Relaxed structures: Co3Cu2

The amount of Ru in Co3Cu2 was varied, by putting it in place of one Co atom (site 2 of 3) in cells of 30 and 10 atoms. In each cell the atoms and the lattice relaxed.

Co3Cu2 (P-3m1), spin-polarized, relaxed in PBEsol (VASP):
{"group": "P-3m1", "cell": {"a": 2.472, "c": 20.272}, "sites": [["Co", "2d", "1/3", "2/3", 0.0483], ["Co", "2d", "1/3", "2/3", 0.242], ["Co", "2d", "1/3", "2/3", 0.8534], ["Cu", "2d", "1/3", "2/3", 0.4483], ["Cu", "2d", "1/3", "2/3", 0.6553]]}

Ru substituting for Co (site 2 of 3) in Co3Cu2 (P-3m1), 5.56% Ru, spin-polarized, relaxed in PBEsol (VASP):
{"group": "P31m", "cell": {"a": 4.298, "c": 20.306}, "sites": [["Co", "1a", 0, 0, 0.7575], ["Co", "1a", 0, 0, 0.9512], ["Co", "2b", "1/3", "2/3", 0.1464], ["Co", "2b", "1/3", "2/3", 0.7576], ["Co", "2b", "1/3", "2/3", 0.95], ["Co", "3c", 0, 0.66, 0.2438], ["Co", "3c", 0, 0.6613, 0.0468], ["Co", "3c", 0, 0.667, 0.8526], ["Cu", "1a", 0, 0, 0.3453], ["Cu", "1a", 0, 0, 0.5521], ["Cu", "2b", "1/3", "2/3", 0.3464], ["Cu", "2b", "1/3", "2/3", 0.5522], ["Cu", "3c", 0, 0.6666, 0.6552], ["Cu", "3c", 0, 0.6671, 0.4491], ["Ru", "1a", 0, 0, 0.1462]]}

Ru substituting for Co (site 2 of 3) in Co3Cu2 (P-3m1), 16.7% Ru, spin-polarized, relaxed in PBEsol (VASP):
10
Lattice="2.5209 0 0 -1.2604 2.1831 0 0 0 20.2181" pbc="T T T"
Co 0 1.455 1.045
Co 1.26 0.728 3.009
Co 0 1.455 4.92
Cu 1.26 0.728 6.975
Cu 0 1.455 9.044
Cu 1.26 0.728 11.111
Cu 0 1.455 13.183
Co 1.26 0.728 15.228
Ru 0 1.455 17.253
Co 1.26 0.728 19.324
